Relaxed structures: Ca3La4

The outermost plane of Ca on both faces of a (101) film of Ca3La4 was replaced by Li, Sr or Ba. The film has 21 atoms in its cell. They relaxed, at the in-plane lattice that an earlier step gave it.

A (101) film of Ca3La4, about 11 Å thick ({771} on the underlying cubic axes), relaxed in PBEsol:
21
Lattice="3.7126 0 0 -1.8563 18.8381 0 0 0 23.5331" pbc="T T F"
La 1.856 3.029 6.782
Ca 1.856 7.139 6.915
La 1.856 13.748 7.694
Ca 1.856 18.479 7.832
Ca 0 10.418 8.834
La 0 4.783 8.977
La 0 15.68 9.777
La 1.856 2.155 10.245
Ca 1.856 7.417 10.724
La 1.856 12.983 11.111
Ca 1.856 18.106 11.767
La 0 4.392 12.422
Ca 0 9.958 12.809
La 0 15.219 13.288
La 1.856 1.695 13.756
La 1.856 12.591 14.556
Ca 1.856 6.957 14.699
Ca 1.856 17.734 15.701
La 0 3.626 15.839
Ca 0 10.236 16.618
La 0 14.346 16.751

A (101) film of Ca3La4, about 11 Å thick ({771} on the underlying cubic axes), relaxed in r2SCAN:
21
Lattice="3.7126 0 0 -1.8563 18.8381 0 0 0 23.5331" pbc="T T F"
La 1.856 3.098 6.569
Ca 1.856 7.219 6.691
La 1.856 13.891 7.532
Ca 1.856 18.355 7.667
Ca 0 10.415 8.645
La 0 4.817 8.863
La 0 15.62 9.797
La 1.856 2.109 10.102
Ca 1.856 7.524 10.612
La 1.856 12.848 11.114
Ca 1.856 18.106 11.767
La 0 4.526 12.419
Ca 0 9.851 12.921
La 0 15.265 13.431
La 1.856 1.755 13.736
La 1.856 12.558 14.67
Ca 1.856 6.96 14.888
Ca 1.856 17.858 15.866
La 0 3.484 16.001
Ca 0 10.156 16.842
La 0 14.276 16.964

A (101) film of Ca3La4, about 11 Å thick ({771} on the underlying cubic axes), with Li for the outermost Ca, relaxed in PBEsol:
21
Lattice="3.7126 0 0 -1.8563 18.8381 0 0 0 22.9702" pbc="T T F"
La 1.856 2.825 6.521
Li 1.856 7.268 6.964
La 1.856 13.725 7.474
Ca 1.856 18.348 7.559
La 0 4.772 8.578
Ca 0 10.426 8.616
La 0 15.618 9.58
La 1.856 2.111 9.868
Ca 1.856 7.41 10.416
La 1.856 12.95 10.934
Ca 1.856 18.106 11.485
La 0 4.425 12.036
Ca 0 9.964 12.554
La 0 15.264 13.102
La 1.856 1.757 13.391
Ca 1.856 6.948 14.354
La 1.856 12.602 14.392
Ca 1.856 17.865 15.412
La 0 3.65 15.496
Li 0 10.107 16.007
La 0 14.55 16.449

A (101) film of Ca3La4, about 11 Å thick ({771} on the underlying cubic axes), with Li for the outermost Ca, relaxed in r2SCAN:
21
Lattice="3.7126 0 0 -1.8563 18.8381 0 0 0 22.9702" pbc="T T F"
La 1.856 2.958 6.298
Li 1.856 7.282 6.752
La 1.856 13.829 7.296
Ca 1.856 18.312 7.414
Ca 0 10.385 8.41
La 0 4.83 8.463
La 0 15.586 9.546
La 1.856 2.114 9.795
Ca 1.856 7.502 10.337
La 1.856 12.816 10.865
Ca 1.856 18.106 11.485
La 0 4.559 12.105
Ca 0 9.873 12.633
La 0 15.261 13.175
La 1.856 1.789 13.424
La 1.856 12.545 14.507
Ca 1.856 6.99 14.56
Ca 1.856 17.901 15.556
La 0 3.545 15.674
Li 0 10.093 16.218
La 0 14.416 16.672

A (101) film of Ca3La4, about 11 Å thick ({771} on the underlying cubic axes), with Sr for the outermost Ca, relaxed in PBEsol:
21
Lattice="3.7126 0 0 -1.8563 18.8381 0 0 0 22.9702" pbc="T T F"
Sr 1.856 7.225 6.443
La 1.856 2.932 6.465
La 1.856 13.768 7.432
Ca 1.856 18.404 7.532
La 0 4.765 8.635
Ca 0 10.482 8.62
La 0 15.665 9.53
La 1.856 2.127 9.91
Ca 1.856 7.419 10.413
La 1.856 13.01 10.904
Ca 1.856 18.106 11.485
La 0 4.365 12.066
Ca 0 9.956 12.557
La 0 15.247 13.061
La 1.856 1.71 13.44
La 1.856 12.61 14.335
Ca 1.856 6.893 14.351
Ca 1.856 17.809 15.438
La 0 3.607 15.538
Sr 0 10.15 16.527
La 0 14.443 16.505

A (101) film of Ca3La4, about 11 Å thick ({771} on the underlying cubic axes), with Sr for the outermost Ca, relaxed in r2SCAN:
21
Lattice="3.7126 0 0 -1.8563 18.8381 0 0 0 22.9702" pbc="T T F"
La 1.856 3.003 6.247
Sr 1.856 7.318 6.216
La 1.856 13.882 7.276
Ca 1.856 18.29 7.357
La 0 4.792 8.526
Ca 0 10.485 8.468
La 0 15.605 9.542
La 1.856 2.073 9.763
Ca 1.856 7.511 10.316
La 1.856 12.901 10.919
Ca 1.856 18.106 11.485
La 0 4.474 12.051
Ca 0 9.863 12.654
La 0 15.302 13.207
La 1.856 1.77 13.428
La 1.856 12.583 14.444
Ca 1.856 6.89 14.503
Ca 1.856 17.922 15.613
La 0 3.493 15.694
La 0 14.372 16.724
Sr 0 10.057 16.754

A (101) film of Ca3La4, about 11 Å thick ({771} on the underlying cubic axes), with Ba for the outermost Ca, relaxed in PBEsol:
21
Lattice="3.7126 0 0 -1.8563 18.8381 0 0 0 22.9702" pbc="T T F"
Ba 1.856 7.25 6.336
La 1.856 2.839 6.456
La 1.856 13.763 7.451
Ca 1.856 18.35 7.535
La 0 4.747 8.573
Ca 0 10.511 8.674
La 0 15.637 9.556
La 1.856 2.106 9.871
Ca 1.856 7.419 10.385
La 1.856 13.018 10.967
Ca 1.856 18.106 11.485
La 0 4.357 12.003
Ca 0 9.956 12.585
La 0 15.268 13.099
La 1.856 1.737 13.415
Ca 1.856 6.863 14.296
La 1.856 12.627 14.397
Ca 1.856 17.863 15.435
La 0 3.612 15.519
La 0 14.536 16.514
Ba 0 10.125 16.634

A (101) film of Ca3La4, about 11 Å thick ({771} on the underlying cubic axes), with Ba for the outermost Ca, relaxed in r2SCAN:
21
Lattice="3.7126 0 0 -1.8563 18.8381 0 0 0 22.9702" pbc="T T F"
Ba 1.856 7.401 6.108
La 1.856 2.903 6.216
La 1.856 13.85 7.314
Ca 1.856 18.227 7.346
La 0 4.783 8.441
Ca 0 10.546 8.59
La 0 15.58 9.573
La 1.856 2.037 9.695
Ca 1.856 7.497 10.295
La 1.856 12.951 11.028
Ca 1.856 18.106 11.485
La 0 4.424 11.943
Ca 0 9.878 12.675
La 0 15.338 13.275
La 1.856 1.795 13.397
Ca 1.856 6.829 14.38
La 1.856 12.592 14.529
Ca 1.856 17.986 15.625
La 0 3.525 15.656
La 0 14.472 16.754
Ba 0 9.974 16.863
